Relaxed structures: NiN4H6O4

Hydrostatic pressure was applied to NiN4H6O4. The atoms and the lattice relaxed at each pressure.

NiN4H6O4 (C2/m), relaxed in r2SCAN+rVV10 (VASP) (doubtful: two programs disagree under rev-vdW-DF2):
{"group": "C2/m", "cell": {"a": 7.16, "b": 8.658, "c": 4.394, "beta": 99.86}, "sites": [["H", "4i", 0.1549, 0, 0.9016], ["H", "8j", 0.2315, 0.0964, 0.6246], ["N", "4g", 0, 0.2824, 0], ["N", "4i", 0.2458, 0.5, 0.2405], ["Ni", "2b", 0, 0.5, 0], ["O", "8j", 0.0979, 0.2088, 0.2146]]}

NiN4H6O4 (C2/m), relaxed in rev-vdW-DF2 (VASP) (doubtful: two programs disagree under rev-vdW-DF2):
{"group": "C2/m", "cell": {"a": 7.548, "b": 8.716, "c": 4.398, "beta": 101.21}, "sites": [["H", "4i", 0.1679, 0, 0.9325], ["H", "8j", 0.2301, 0.0964, 0.6441], ["N", "4g", 0, 0.2832, 0], ["N", "4i", 0.2438, 0.5, 0.2195], ["Ni", "2b", 0, 0.5, 0], ["O", "8j", 0.0964, 0.2101, 0.2173]]}

NiN4H6O4 (C2/m), at 2 GPa, relaxed in r2SCAN+rVV10 (VASP):
{"group": "C2/m", "cell": {"a": 6.182, "b": 8.392, "c": 4.603, "beta": 94.57}, "sites": [["H", "4i", 0.1369, 0, 0.7551], ["H", "8j", 0.202, 0.4, 0.443], ["N", "4g", 0, 0.2752, 0], ["N", "4i", 0.2108, 0.5, 0.319], ["Ni", "2b", 0, 0.5, 0], ["O", "8j", 0.0839, 0.1986, 0.2129]]}

NiN4H6O4 (C2/m), at 2 GPa, relaxed in rev-vdW-DF2 (VASP):
{"group": "C2/m", "cell": {"a": 6.286, "b": 8.495, "c": 4.659, "beta": 95.35}, "sites": [["H", "4i", 0.1357, 0, 0.7616], ["H", "8j", 0.2067, 0.4003, 0.4373], ["N", "4g", 0, 0.277, 0], ["N", "4i", 0.2145, 0.5, 0.3139], ["Ni", "2b", 0, 0.5, 0], ["O", "8j", 0.0821, 0.2013, 0.214]]}

NiN4H6O4 (C2/m), at 4 GPa, relaxed in r2SCAN+rVV10 (VASP):
{"group": "C2/m", "cell": {"a": 6.076, "b": 8.263, "c": 4.517, "beta": 93.25}, "sites": [["H", "4i", 0.1361, 0, 0.7509], ["H", "8j", 0.1968, 0.3985, 0.4505], ["N", "4g", 0, 0.2726, 0], ["N", "4i", 0.2075, 0.5, 0.3243], ["Ni", "2b", 0, 0.5, 0], ["O", "8j", 0.0857, 0.1946, 0.2137]]}

NiN4H6O4 (C2/m), at 4 GPa, relaxed in rev-vdW-DF2 (VASP):
{"group": "C2/m", "cell": {"a": 6.138, "b": 8.341, "c": 4.572, "beta": 93.91}, "sites": [["H", "4i", 0.1349, 0, 0.7522], ["H", "8j", 0.1984, 0.3985, 0.4471], ["N", "4g", 0, 0.2738, 0], ["N", "4i", 0.2094, 0.5, 0.3219], ["Ni", "2b", 0, 0.5, 0], ["O", "8j", 0.0835, 0.1964, 0.215]]}

NiN4H6O4 (C2/m), at 6 GPa, relaxed in r2SCAN+rVV10 (VASP):
{"group": "C2/m", "cell": {"a": 6.001, "b": 8.166, "c": 4.454, "beta": 92.38}, "sites": [["H", "4i", 0.1348, 0, 0.7482], ["H", "8j", 0.1939, 0.3974, 0.4553], ["N", "4g", 0, 0.2708, 0], ["N", "4i", 0.2059, 0.5, 0.3274], ["Ni", "2b", 0, 0.5, 0], ["O", "8j", 0.087, 0.1918, 0.2144]]}

NiN4H6O4 (C2/m), at 6 GPa, relaxed in rev-vdW-DF2 (VASP):
{"group": "C2/m", "cell": {"a": 6.05, "b": 8.233, "c": 4.497, "beta": 92.85}, "sites": [["H", "4i", 0.1338, 0, 0.7493], ["H", "8j", 0.1949, 0.3973, 0.453], ["N", "4g", 0, 0.2718, 0], ["N", "4i", 0.2073, 0.5, 0.3258], ["Ni", "2b", 0, 0.5, 0], ["O", "8j", 0.0856, 0.1931, 0.2156]]}
